Relaxed structures: ZrMoS4

A uniaxial stress strained ZrMoS4 along [11-20]. Positive strain is tensile. The atoms and the rest of the lattice relaxed, so that the only stress is the imposed one.

ZrMoS4 (P-6m2), -1.5% uniaxial strain along [11-20], relaxed in PBE+D3(BJ) (VASP):
{"group": "Amm2", "cell": {"a": 12.034, "b": 3.286, "c": 5.815}, "sites": [["Mo", "2a", 0, 0, 0.3333], ["S", "4c", 0.1254, 0, 0.6657], ["S", "4c", 0.3641, 0, 0.3355], ["Zr", "2b", 0.5, 0, 0.6642]]}

ZrMoS4 (P-6m2), -0.75% uniaxial strain along [11-20], relaxed in PBE+D3(BJ) (VASP):
{"group": "Amm2", "cell": {"a": 12.028, "b": 3.311, "c": 5.798}, "sites": [["Mo", "2a", 0, 0, 0.3334], ["S", "4c", 0.1253, 0, 0.6662], ["S", "4c", 0.3642, 0, 0.3344], ["Zr", "2b", 0.5, 0, 0.6653]]}

ZrMoS4 (P-6m2), +0.75% uniaxial strain along [11-20], relaxed in PBE+D3(BJ) (VASP):
{"group": "Amm2", "cell": {"a": 12.01, "b": 3.361, "c": 5.76}, "sites": [["Mo", "2a", 0, 0, 0.6666], ["S", "4c", 0.1251, 0, 0.3327], ["S", "4c", 0.3644, 0, 0.6678], ["Zr", "2b", 0.5, 0, 0.3323]]}

ZrMoS4 (P-6m2), +1.5% uniaxial strain along [11-20], relaxed in PBE+D3(BJ) (VASP):
{"group": "Amm2", "cell": {"a": 12.001, "b": 3.386, "c": 5.742}, "sites": [["Mo", "2a", 0, 0, 0.6663], ["S", "4c", 0.125, 0, 0.332], ["S", "4c", 0.3645, 0, 0.669], ["Zr", "2b", 0.5, 0, 0.3317]]}

ZrMoS4 (P-6m2), +1.5% uniaxial strain along [11-20], other dimensions held, relaxed in PBE+D3(BJ) (VASP):
{"group": "Amm2", "cell": {"a": 12.019, "b": 3.386, "c": 5.778}, "sites": [["Mo", "2a", 0, 0, 0.6664], ["S", "4c", 0.1246, 0, 0.3324], ["S", "4c", 0.3649, 0, 0.6683], ["Zr", "2b", 0.5, 0, 0.3322]]}
